Relaxed structures: Cu2InGaO4

Biaxial strain was applied to Cu2InGaO4 in the (0001) plane. Positive strain is tensile. The atoms and the rest of the lattice relaxed, so that the only stress is the imposed one.

Cu2InGaO4 (P-3m1), -2.4% biaxial strain in the (0001) plane, relaxed in PBE (VASP):
{"group": "P-3m1", "cell": {"a": 3.115, "c": 11.816}, "sites": [["Cu", "2d", "1/3", "2/3", 0.7584], ["Ga", "1a", 0, 0, 0], ["In", "1b", 0, 0, 0.5], ["O", "2d", "1/3", "2/3", 0.6007], ["O", "2d", "1/3", "2/3", 0.9164]]}

Cu2InGaO4 (P-3m1), -1.2% biaxial strain in the (0001) plane, relaxed in PBE (VASP):
{"group": "P-3m1", "cell": {"a": 3.153, "c": 11.744}, "sites": [["Cu", "2d", "1/3", "2/3", 0.7582], ["Ga", "1a", 0, 0, 0], ["In", "1b", 0, 0, 0.5], ["O", "2d", "1/3", "2/3", 0.5997], ["O", "2d", "1/3", "2/3", 0.917]]}

Cu2InGaO4 (P-3m1), +1.2% biaxial strain in the (0001) plane, relaxed in PBE (VASP):
{"group": "P-3m1", "cell": {"a": 3.23, "c": 11.599}, "sites": [["Cu", "2d", "1/3", "2/3", 0.7579], ["Ga", "1a", 0, 0, 0], ["In", "1b", 0, 0, 0.5], ["O", "2d", "1/3", "2/3", 0.5976], ["O", "2d", "1/3", "2/3", 0.9182]]}

Cu2InGaO4 (P-3m1), +2.4% biaxial strain in the (0001) plane, relaxed in PBE (VASP):
{"group": "P-3m1", "cell": {"a": 3.268, "c": 11.528}, "sites": [["Cu", "2d", "1/3", "2/3", 0.7577], ["Ga", "1a", 0, 0, 0], ["In", "1b", 0, 0, 0.5], ["O", "2d", "1/3", "2/3", 0.5966], ["O", "2d", "1/3", "2/3", 0.9187]]}

Cu2InGaO4 (P-3m1), +2.4% biaxial strain in the (0001) plane, other dimensions held, relaxed in PBE (VASP):
{"group": "P-3m1", "cell": {"a": 3.268, "c": 11.673}, "sites": [["Cu", "2d", "1/3", "2/3", 0.7576], ["Ga", "1a", 0, 0, 0], ["In", "1b", 0, 0, 0.5], ["O", "2d", "1/3", "2/3", 0.597], ["O", "2d", "1/3", "2/3", 0.9181]]}
